Relaxed structures: AgInO2

A uniaxial stress strained AgInO2 along [1-100]. Positive strain is tensile. The atoms and the rest of the lattice relaxed, so that the only stress is the imposed one.

AgInO2 (R-3m), relaxed in optB86b-vdW (VASP):
{"group": "R-3m", "cell": {"a": 3.301, "c": 18.999}, "sites": [["Ag", "3a", 0, 0, 0], ["In", "3b", 0, 0, 0.5], ["O", "6c", 0, 0, 0.1095]]}

AgInO2 (R-3m), relaxed in rMS-RPBEl (VASP):
{"group": "R-3m", "cell": {"a": 3.328, "c": 19.057}, "sites": [["Ag", "3a", 0, 0, 0], ["In", "3b", 0, 0, 0.5], ["O", "6c", 0, 0, 0.1098]]}

AgInO2 (R-3m), relaxed in HSEsol (our DFT code):
{"group": "R-3m", "cell": {"a": 3.26, "c": 18.703}, "sites": [["Ag", "3a", 0, 0, 0], ["In", "3b", 0, 0, 0.5], ["O", "6c", 0, 0, 0.1099]]}

AgInO2 (R-3m), -2.4% uniaxial strain along [1-100], relaxed in HSE06 (our DFT code):
{"group": "C2/m", "cell": {"a": 5.571, "b": 3.323, "c": 6.591, "beta": 106.41}, "sites": [["Ag", "2a", 0, 0, 0], ["In", "2d", 0, 0.5, 0.5], ["O", "4i", 0.108, 0, 0.3296]]}

AgInO2 (R-3m), -2.4% uniaxial strain along [1-100], relaxed in PBEsol (our DFT code):
{"group": "C2/m", "cell": {"a": 5.55, "b": 3.311, "c": 6.569, "beta": 106.46}, "sites": [["Ag", "2a", 0, 0, 0], ["In", "2d", 0, 0.5, 0.5], ["O", "4i", 0.1064, 0, 0.3273]]}

AgInO2 (R-3m), -2.4% uniaxial strain along [1-100], relaxed in r2SCAN (our DFT code):
{"group": "C2/m", "cell": {"a": 5.552, "b": 3.312, "c": 6.612, "beta": 106.36}, "sites": [["Ag", "2a", 0, 0, 0], ["In", "2d", 0, 0.5, 0.5], ["O", "4i", 0.107, 0, 0.3286]]}

AgInO2 (R-3m), -2.4% uniaxial strain along [1-100], relaxed in optB86b-vdW (VASP):
{"group": "C2/m", "cell": {"a": 5.58, "b": 3.329, "c": 6.631, "beta": 106.43}, "sites": [["Ag", "2a", 0, 0, 0], ["In", "2d", 0, 0.5, 0.5], ["O", "4i", 0.1062, 0, 0.3273]]}

AgInO2 (R-3m), -2.4% uniaxial strain along [1-100], relaxed in rMS-RPBEl (VASP):
{"group": "C2/m", "cell": {"a": 5.626, "b": 3.362, "c": 6.654, "beta": 106.59}, "sites": [["Ag", "2a", 0, 0, 0], ["In", "2d", 0, 0.5, 0.5], ["O", "4i", 0.1065, 0, 0.3283]]}

AgInO2 (R-3m), -2.4% uniaxial strain along [1-100], relaxed in HSEsol (our DFT code):
{"group": "C2/m", "cell": {"a": 5.512, "b": 3.288, "c": 6.525, "beta": 106.36}, "sites": [["Ag", "2a", 0, 0, 0], ["In", "2d", 0, 0.5, 0.5], ["O", "4i", 0.1074, 0, 0.3285]]}

AgInO2 (R-3m), -2.4% uniaxial strain along [1-100], relaxed in LDA (SIESTA):
{"group": "C2/m", "cell": {"a": 5.509, "b": 3.288, "c": 6.571, "beta": 107.28}, "sites": [["Ag", "2a", 0, 0, 0], ["In", "2d", 0, 0.5, 0.5], ["O", "4i", 0.1023, 0, 0.3267]]}

AgInO2 (R-3m), -1.2% uniaxial strain along [1-100], relaxed in HSE06 (our DFT code):
{"group": "C2/m", "cell": {"a": 5.64, "b": 3.309, "c": 6.585, "beta": 106.61}, "sites": [["Ag", "2a", 0, 0, 0], ["In", "2d", 0, 0.5, 0.5], ["O", "4i", 0.1092, 0, 0.3302]]}

AgInO2 (R-3m), -1.2% uniaxial strain along [1-100], relaxed in PBEsol (our DFT code):
{"group": "C2/m", "cell": {"a": 5.618, "b": 3.296, "c": 6.561, "beta": 106.64}, "sites": [["Ag", "2a", 0, 0, 0], ["In", "2d", 0, 0.5, 0.5], ["O", "4i", 0.1081, 0, 0.328]]}

AgInO2 (R-3m), -1.2% uniaxial strain along [1-100], relaxed in r2SCAN (our DFT code):
{"group": "C2/m", "cell": {"a": 5.62, "b": 3.298, "c": 6.604, "beta": 106.53}, "sites": [["Ag", "2a", 0, 0, 0], ["In", "2d", 0, 0.5, 0.5], ["O", "4i", 0.1086, 0, 0.3293]]}

AgInO2 (R-3m), -1.2% uniaxial strain along [1-100], relaxed in optB86b-vdW (VASP):
{"group": "C2/m", "cell": {"a": 5.649, "b": 3.314, "c": 6.623, "beta": 106.59}, "sites": [["Ag", "2a", 0, 0, 0], ["In", "2d", 0, 0.5, 0.5], ["O", "4i", 0.108, 0, 0.3279]]}

AgInO2 (R-3m), -1.2% uniaxial strain along [1-100], relaxed in rMS-RPBEl (VASP):
{"group": "C2/m", "cell": {"a": 5.696, "b": 3.347, "c": 6.646, "beta": 106.81}, "sites": [["Ag", "2a", 0, 0, 0], ["In", "2d", 0, 0.5, 0.5], ["O", "4i", 0.1079, 0, 0.329]]}

AgInO2 (R-3m), -1.2% uniaxial strain along [1-100], relaxed in HSEsol (our DFT code):
{"group": "C2/m", "cell": {"a": 5.579, "b": 3.273, "c": 6.519, "beta": 106.58}, "sites": [["Ag", "2a", 0, 0, 0], ["In", "2d", 0, 0.5, 0.5], ["O", "4i", 0.1088, 0, 0.3292]]}

AgInO2 (R-3m), -1.2% uniaxial strain along [1-100], relaxed in LDA (SIESTA):
{"group": "C2/m", "cell": {"a": 5.576, "b": 3.272, "c": 6.548, "beta": 107.0}, "sites": [["Ag", "2a", 0, 0, 0], ["In", "2d", 0, 0.5, 0.5], ["O", "4i", 0.1061, 0, 0.3274]]}

AgInO2 (R-3m), +1.2% uniaxial strain along [1-100], relaxed in HSE06 (our DFT code):
{"group": "C2/m", "cell": {"a": 5.777, "b": 3.283, "c": 6.571, "beta": 107.01}, "sites": [["Ag", "2a", 0, 0, 0], ["In", "2d", 0, 0.5, 0.5], ["O", "4i", 0.1111, 0, 0.3315]]}

AgInO2 (R-3m), +1.2% uniaxial strain along [1-100], relaxed in PBEsol (our DFT code):
{"group": "C2/m", "cell": {"a": 5.754, "b": 3.271, "c": 6.542, "beta": 106.99}, "sites": [["Ag", "2a", 0, 0, 0], ["In", "2d", 0, 0.5, 0.5], ["O", "4i", 0.1108, 0, 0.3293]]}

AgInO2 (R-3m), +1.2% uniaxial strain along [1-100], relaxed in r2SCAN (our DFT code):
{"group": "C2/m", "cell": {"a": 5.757, "b": 3.272, "c": 6.588, "beta": 106.89}, "sites": [["Ag", "2a", 0, 0, 0], ["In", "2d", 0, 0.5, 0.5], ["O", "4i", 0.1111, 0, 0.3306]]}

AgInO2 (R-3m), +1.2% uniaxial strain along [1-100], relaxed in optB86b-vdW (VASP):
{"group": "C2/m", "cell": {"a": 5.786, "b": 3.288, "c": 6.605, "beta": 106.91}, "sites": [["Ag", "2a", 0, 0, 0], ["In", "2d", 0, 0.5, 0.5], ["O", "4i", 0.1109, 0, 0.3292]]}

AgInO2 (R-3m), +1.2% uniaxial strain along [1-100], relaxed in rMS-RPBEl (VASP):
{"group": "C2/m", "cell": {"a": 5.834, "b": 3.316, "c": 6.625, "beta": 106.94}, "sites": [["Ag", "2a", 0, 0, 0], ["In", "2d", 0, 0.5, 0.5], ["O", "4i", 0.1112, 0, 0.3301]]}

AgInO2 (R-3m), +1.2% uniaxial strain along [1-100], relaxed in HSEsol (our DFT code):
{"group": "C2/m", "cell": {"a": 5.715, "b": 3.248, "c": 6.505, "beta": 107.02}, "sites": [["Ag", "2a", 0, 0, 0], ["In", "2d", 0, 0.5, 0.5], ["O", "4i", 0.1109, 0, 0.3305]]}

AgInO2 (R-3m), +1.2% uniaxial strain along [1-100], relaxed in LDA (SIESTA):
{"group": "C2/m", "cell": {"a": 5.712, "b": 3.246, "c": 6.507, "beta": 106.73}, "sites": [["Ag", "2a", 0, 0, 0], ["In", "2d", 0, 0.5, 0.5], ["O", "4i", 0.1117, 0, 0.3289]]}

AgInO2 (R-3m), +2.4% uniaxial strain along [1-100], relaxed in HSE06 (our DFT code):
{"group": "C2/m", "cell": {"a": 5.845, "b": 3.272, "c": 6.564, "beta": 107.2}, "sites": [["Ag", "2a", 0, 0, 0], ["In", "2d", 0, 0.5, 0.5], ["O", "4i", 0.1117, 0, 0.3321]]}

AgInO2 (R-3m), +2.4% uniaxial strain along [1-100], relaxed in PBEsol (our DFT code):
{"group": "C2/m", "cell": {"a": 5.823, "b": 3.259, "c": 6.533, "beta": 107.15}, "sites": [["Ag", "2a", 0, 0, 0], ["In", "2d", 0, 0.5, 0.5], ["O", "4i", 0.1119, 0, 0.33]]}

AgInO2 (R-3m), +2.4% uniaxial strain along [1-100], relaxed in r2SCAN (our DFT code):
{"group": "C2/m", "cell": {"a": 5.825, "b": 3.26, "c": 6.58, "beta": 107.08}, "sites": [["Ag", "2a", 0, 0, 0], ["In", "2d", 0, 0.5, 0.5], ["O", "4i", 0.112, 0, 0.3312]]}

AgInO2 (R-3m), +2.4% uniaxial strain along [1-100], relaxed in optB86b-vdW (VASP):
{"group": "C2/m", "cell": {"a": 5.855, "b": 3.277, "c": 6.596, "beta": 107.08}, "sites": [["Ag", "2a", 0, 0, 0], ["In", "2d", 0, 0.5, 0.5], ["O", "4i", 0.1119, 0, 0.3299]]}

AgInO2 (R-3m), +2.4% uniaxial strain along [1-100], relaxed in rMS-RPBEl (VASP):
{"group": "C2/m", "cell": {"a": 5.903, "b": 3.305, "c": 6.618, "beta": 107.16}, "sites": [["Ag", "2a", 0, 0, 0], ["In", "2d", 0, 0.5, 0.5], ["O", "4i", 0.1119, 0, 0.3308]]}

AgInO2 (R-3m), +2.4% uniaxial strain along [1-100], relaxed in HSEsol (our DFT code):
{"group": "C2/m", "cell": {"a": 5.783, "b": 3.237, "c": 6.498, "beta": 107.23}, "sites": [["Ag", "2a", 0, 0, 0], ["In", "2d", 0, 0.5, 0.5], ["O", "4i", 0.1117, 0, 0.3312]]}

AgInO2 (R-3m), +2.4% uniaxial strain along [1-100], relaxed in LDA (SIESTA):
{"group": "C2/m", "cell": {"a": 5.779, "b": 3.233, "c": 6.487, "beta": 106.59}, "sites": [["Ag", "2a", 0, 0, 0], ["In", "2d", 0, 0.5, 0.5], ["O", "4i", 0.1142, 0, 0.3296]]}

AgInO2 (R-3m), +2.4% uniaxial strain along [1-100], other dimensions held, relaxed in HSE06 (our DFT code):
{"group": "C2/m", "cell": {"a": 5.845, "b": 3.296, "c": 6.591, "beta": 107.19}, "sites": [["Ag", "2a", 0, 0, 0], ["In", "2d", 0, 0.5, 0.5], ["O", "4i", 0.1112, 0, 0.3323]]}

AgInO2 (R-3m), +2.4% uniaxial strain along [1-100], other dimensions held, relaxed in PBEsol (our DFT code):
{"group": "C2/m", "cell": {"a": 5.823, "b": 3.283, "c": 6.565, "beta": 107.2}, "sites": [["Ag", "2a", 0, 0, 0], ["In", "2d", 0, 0.5, 0.5], ["O", "4i", 0.1111, 0, 0.3302]]}

AgInO2 (R-3m), +2.4% uniaxial strain along [1-100], other dimensions held, relaxed in r2SCAN (our DFT code):
{"group": "C2/m", "cell": {"a": 5.825, "b": 3.284, "c": 6.609, "beta": 107.09}, "sites": [["Ag", "2a", 0, 0, 0], ["In", "2d", 0, 0.5, 0.5], ["O", "4i", 0.1113, 0, 0.3314]]}

AgInO2 (R-3m), +2.4% uniaxial strain along [1-100], other dimensions held, relaxed in optB86b-vdW (VASP):
{"group": "C2/m", "cell": {"a": 5.855, "b": 3.301, "c": 6.627, "beta": 107.13}, "sites": [["Ag", "2a", 0, 0, 0], ["In", "2d", 0, 0.5, 0.5], ["O", "4i", 0.1111, 0, 0.3301]]}

AgInO2 (R-3m), +2.4% uniaxial strain along [1-100], other dimensions held, relaxed in rMS-RPBEl (VASP):
{"group": "C2/m", "cell": {"a": 5.903, "b": 3.328, "c": 6.65, "beta": 107.21}, "sites": [["Ag", "2a", 0, 0, 0], ["In", "2d", 0, 0.5, 0.5], ["O", "4i", 0.1111, 0, 0.331]]}

AgInO2 (R-3m), +2.4% uniaxial strain along [1-100], other dimensions held, relaxed in HSEsol (our DFT code):
{"group": "C2/m", "cell": {"a": 5.783, "b": 3.26, "c": 6.525, "beta": 107.18}, "sites": [["Ag", "2a", 0, 0, 0], ["In", "2d", 0, 0.5, 0.5], ["O", "4i", 0.1113, 0, 0.3314]]}

AgInO2 (R-3m), +2.4% uniaxial strain along [1-100], other dimensions held, relaxed in LDA (SIESTA):
{"group": "C2/m", "cell": {"a": 5.779, "b": 3.259, "c": 6.537, "beta": 107.14}, "sites": [["Ag", "2a", 0, 0, 0], ["In", "2d", 0, 0.5, 0.5], ["O", "4i", 0.1114, 0, 0.3297]]}
